Relaxed structures: FeCo3Ni3

In FeCo3Ni3, every Co atom was replaced by Cu or Rh. Each began in the structure of FeCo3Ni3, and the atoms and the lattice relaxed within its symmetry.

FeCo3Ni3 (I4mm), spin-polarized, relaxed in LDA (our DFT code):
{"group": "I4mm", "cell": {"a": 2.418, "c": 24.218}, "sites": [["Co", "2a", 0, 0, 0.1434], ["Co", "2a", 0, 0, 0.7124], ["Co", "2a", 0, 0, 0.9999], ["Fe", "2a", 0, 0, 0.2858], ["Ni", "2a", 0, 0, 0.4299], ["Ni", "2a", 0, 0, 0.5711], ["Ni", "2a", 0, 0, 0.8576]]}

FeCo3Ni3 (I4mm), spin-polarized, relaxed in HSE06 (our DFT code):
{"group": "I4mm", "cell": {"a": 2.523, "c": 25.12}, "sites": [["Co", "2a", 0, 0, 0.1409], ["Co", "2a", 0, 0, 0.7132], ["Co", "2a", 0, 0, 0.999], ["Fe", "2a", 0, 0, 0.288], ["Ni", "2a", 0, 0, 0.4266], ["Ni", "2a", 0, 0, 0.5722], ["Ni", "2a", 0, 0, 0.8601]]}

FeCu3Ni3 (I4mm), spin-polarized, relaxed in LDA (our DFT code):
{"group": "I4mm", "cell": {"a": 2.435, "c": 24.637}, "sites": [["Cu", "2a", 0, 0, 0.1409], ["Cu", "2a", 0, 0, 0.7146], ["Cu", "2a", 0, 0, 0.9993], ["Fe", "2a", 0, 0, 0.2884], ["Ni", "2a", 0, 0, 0.4279], ["Ni", "2a", 0, 0, 0.5704], ["Ni", "2a", 0, 0, 0.8585]]}

FeCu3Ni3 (I4mm), spin-polarized, relaxed in r2SCAN (our DFT code):
{"group": "I4mm", "cell": {"a": 2.496, "c": 24.909}, "sites": [["Cu", "2a", 0, 0, 0.1399], ["Cu", "2a", 0, 0, 0.7131], ["Cu", "2a", 0, 0, 0.9996], ["Fe", "2a", 0, 0, 0.2889], ["Ni", "2a", 0, 0, 0.4285], ["Ni", "2a", 0, 0, 0.5699], ["Ni", "2a", 0, 0, 0.8601]]}

FeCu3Ni3 (I4mm), spin-polarized, relaxed in HSE06 (our DFT code) (doubtful):
{"group": "I4mm", "cell": {"a": 2.635, "c": 24.211}, "sites": [["Cu", "2a", 0, 0, 0.1407], ["Cu", "2a", 0, 0, 0.7134], ["Cu", "2a", 0, 0, 0.9975], ["Fe", "2a", 0, 0, 0.2906], ["Ni", "2a", 0, 0, 0.4267], ["Ni", "2a", 0, 0, 0.5692], ["Ni", "2a", 0, 0, 0.8617]]}

FeRh3Ni3 (I4mm), spin-polarized, relaxed in LDA (our DFT code):
{"group": "I4mm", "cell": {"a": 2.587, "c": 24.219}, "sites": [["Fe", "2a", 0, 0, 0.2929], ["Ni", "2a", 0, 0, 0.4245], ["Ni", "2a", 0, 0, 0.5681], ["Ni", "2a", 0, 0, 0.8582], ["Rh", "2a", 0, 0, 0.1403], ["Rh", "2a", 0, 0, 0.72], ["Rh", "2a", 0, 0, 0.996]]}

FeRh3Ni3 (I4mm), spin-polarized, relaxed in r2SCAN (our DFT code) (doubtful):
{"group": "I4mm", "cell": {"a": 2.625, "c": 25.136}, "sites": [["Fe", "2a", 0, 0, 0.2934], ["Ni", "2a", 0, 0, 0.4248], ["Ni", "2a", 0, 0, 0.5677], ["Ni", "2a", 0, 0, 0.8599], ["Rh", "2a", 0, 0, 0.1402], ["Rh", "2a", 0, 0, 0.7186], ["Rh", "2a", 0, 0, 0.9953]]}

FeRh3Ni3 (I4mm), held on the lattice of FeCo3Ni3, spin-polarized, relaxed in PBEsol (VASP):
{"group": "I4mm", "cell": {"a": 2.446, "c": 24.503}, "sites": [["Fe", "2a", 0, 0, 0.2928], ["Ni", "2a", 0, 0, 0.4239], ["Ni", "2a", 0, 0, 0.5682], ["Ni", "2a", 0, 0, 0.8579], ["Rh", "2a", 0, 0, 0.1406], ["Rh", "2a", 0, 0, 0.7206], ["Rh", "2a", 0, 0, 0.9958]]}

FeRh3Ni3 (I4mm), held on the lattice of FeCo3Ni3, spin-polarized, relaxed in LDA (our DFT code) (doubtful):
{"group": "I4mm", "cell": {"a": 2.418, "c": 24.22}, "sites": [["Fe", "2a", 0, 0, 0.293], ["Ni", "2a", 0, 0, 0.4232], ["Ni", "2a", 0, 0, 0.5682], ["Ni", "2a", 0, 0, 0.8574], ["Rh", "2a", 0, 0, 0.141], ["Rh", "2a", 0, 0, 0.7219], ["Rh", "2a", 0, 0, 0.9954]]}

FeRh3Ni3 (I4mm), held on the lattice of FeCo3Ni3, spin-polarized, relaxed in r2SCAN (our DFT code) (doubtful):
{"group": "I4mm", "cell": {"a": 2.47, "c": 24.782}, "sites": [["Fe", "2a", 0, 0, 0.2937], ["Ni", "2a", 0, 0, 0.4242], ["Ni", "2a", 0, 0, 0.5676], ["Ni", "2a", 0, 0, 0.8596], ["Rh", "2a", 0, 0, 0.1402], ["Rh", "2a", 0, 0, 0.7189], ["Rh", "2a", 0, 0, 0.9957]]}

FeRh3Ni3 (I4mm), held on the lattice of FeCo3Ni3, spin-polarized, relaxed in HSE06 (our DFT code) (doubtful):
{"group": "I4mm", "cell": {"a": 2.522, "c": 25.147}, "sites": [["Fe", "2a", 0, 0, 0.2933], ["Ni", "2a", 0, 0, 0.4245], ["Ni", "2a", 0, 0, 0.5675], ["Ni", "2a", 0, 0, 0.8605], ["Rh", "2a", 0, 0, 0.1403], ["Rh", "2a", 0, 0, 0.7186], ["Rh", "2a", 0, 0, 0.9953]]}
